Relaxed structures: CdS

Films of CdS were cut with (10-10) or (11-20) faces. Each has the bulk's composition, and bare surfaces. The in-plane lattice was held at the bulk's, and all atoms relaxed.

The (10-10) surface of CdS (P63/mmc), 9.9 Å film, relaxed in PBEsol (Quantum ESPRESSO):
12
Lattice="3.8139 0 0 0 6.3751 0 0 0 21.8169" pbc="T T F"
S 0 1.514 6.525
Cd 1.907 0.04 7.633
Cd 1.907 2.988 7.633
S 0 4.702 8.535
S 1.907 1.514 9.942
Cd 0 3.108 10.908
Cd 0 6.295 10.908
S 1.907 4.702 11.875
S 0 1.514 13.282
Cd 1.907 3.228 14.183
Cd 1.907 6.175 14.183
S 0 4.702 15.292

The (11-20) surface of CdS (P63/mmc), 11.5 Å film, relaxed in PBEsol (Quantum ESPRESSO):
24
Lattice="6.3751 0 0 0 6.6059 0 0 0 22.5446" pbc="T T F"
S 4.702 1.651 5.857
S 1.514 4.955 5.857
Cd 3.108 0 7.112
Cd 6.295 0 7.112
Cd 3.108 3.303 7.111
Cd 6.295 3.303 7.111
S 1.514 1.652 8.346
S 4.702 4.954 8.346
S 4.702 1.651 10.028
S 1.514 4.955 10.028
Cd 3.108 0 11.274
Cd 6.295 0 11.274
Cd 3.108 3.303 11.271
Cd 6.295 3.303 11.271
S 1.514 1.652 12.516
S 4.702 4.954 12.516
S 4.702 1.651 14.198
S 1.514 4.955 14.198
Cd 3.108 0 15.433
Cd 6.295 0 15.433
Cd 3.108 3.303 15.432
Cd 6.295 3.303 15.432
S 1.514 1.652 16.688
S 4.702 4.954 16.688
